Relaxed structures: Sr2Au4InSi3

The amount of Pt in Sr2Au4InSi3 was varied, by putting it in place of one Au atom (site 1 of 3) in cells of 20 and 10 atoms. In each cell the atoms and the lattice relaxed.

Sr2Au4InSi3 (P-4m2), relaxed in r2SCAN-L (VASP):
{"group": "P-4m2", "cell": {"a": 4.411, "c": 11.021}, "sites": [["Au", "1a", 0, 0, 0], ["Au", "1b", 0.5, 0.5, 0], ["Au", "2g", 0, 0.5, 0.3483], ["In", "1c", 0.5, 0.5, 0.5], ["Si", "1d", 0, 0, 0.5], ["Si", "2g", 0, 0.5, 0.1247], ["Sr", "2g", 0, 0.5, 0.7624]]}

Pt substituting for Au (site 1 of 3) in Sr2Au4InSi3 (P-4m2), 12.5% Pt, relaxed in r2SCAN (VASP):
{"group": "I-42m", "cell": {"a": 6.228, "c": 21.516}, "sites": [["Au", "2b", 0, 0, 0.5], ["Au", "4c", 0, 0.5, 0], ["Au", "8i", 0.2489, 0.2489, 0.8254], ["In", "4d", 0, 0.5, 0.25], ["Pt", "2a", 0, 0, 0], ["Si", "4e", 0, 0, 0.2504], ["Si", "8i", 0.2378, 0.2378, 0.94], ["Sr", "8i", 0.2466, 0.2466, 0.6198]]}

Pt substituting for Au (site 1 of 3) in Sr2Au4InSi3 (P-4m2), 12.5% Pt, relaxed in PBEsol (VASP):
{"group": "I-42m", "cell": {"a": 6.178, "c": 21.368}, "sites": [["Au", "2b", 0, 0, 0.5], ["Au", "4c", 0, 0.5, 0], ["Au", "8i", 0.2491, 0.2491, 0.8252], ["In", "4d", 0, 0.5, 0.25], ["Pt", "2a", 0, 0, 0], ["Si", "4e", 0, 0, 0.2503], ["Si", "8i", 0.2392, 0.2392, 0.9397], ["Sr", "8i", 0.2471, 0.2471, 0.62]]}

Pt substituting for Au (site 1 of 3) in Sr2Au4InSi3 (P-4m2), 12.5% Pt, relaxed in r2SCAN-L (VASP):
{"group": "I-42m", "cell": {"a": 6.251, "c": 21.745}, "sites": [["Au", "2b", 0, 0, 0.5], ["Au", "4c", 0, 0.5, 0], ["Au", "8i", 0.2493, 0.2493, 0.8263], ["In", "4d", 0, 0.5, 0.25], ["Pt", "2a", 0, 0, 0], ["Si", "4e", 0, 0, 0.2506], ["Si", "8i", 0.237, 0.237, 0.94], ["Sr", "8i", 0.2466, 0.2466, 0.6192]]}

Pt substituting for Au (site 1 of 3) in Sr2Au4InSi3 (P-4m2), 25% Pt, relaxed in r2SCAN (VASP):
10
Lattice="0 -4.3942 0 4.3942 0 0 0 0 10.6962" pbc="T T T"
Au 2.197 -2.197 0
Pt 0 0 0
Si 2.197 0 1.227
Sr 0 -2.197 2.562
Au 2.197 0 3.705
In 2.197 -2.197 5.348
Si 0 0 5.348
Au 0 -2.197 6.991
Sr 2.197 0 8.134
Si 0 -2.197 9.47

Pt substituting for Au (site 1 of 3) in Sr2Au4InSi3 (P-4m2), 25% Pt, relaxed in PBEsol (VASP):
10
Lattice="0 -4.3571 0 4.3571 0 0 0 0 10.6423" pbc="T T T"
Au 2.179 -2.179 0
Pt 0 0 0
Si 2.179 0 1.233
Sr 0 -2.179 2.552
Au 2.179 0 3.691
In 2.179 -2.179 5.321
Si 0 0 5.321
Au 0 -2.179 6.951
Sr 2.179 0 8.09
Si 0 -2.179 9.409

Pt substituting for Au (site 1 of 3) in Sr2Au4InSi3 (P-4m2), 25% Pt, relaxed in r2SCAN-L (VASP):
10
Lattice="0 -4.4077 0 4.4077 0 0 0 0 10.8188" pbc="T T T"
Au 2.204 -2.204 0
Pt 0 0 0
Si 2.204 0 1.24
Sr 0 -2.204 2.579
Au 2.204 0 3.724
In 2.204 -2.204 5.409
Si 0 0 5.409
Au 0 -2.204 7.095
Sr 2.204 0 8.24
Si 0 -2.204 9.579
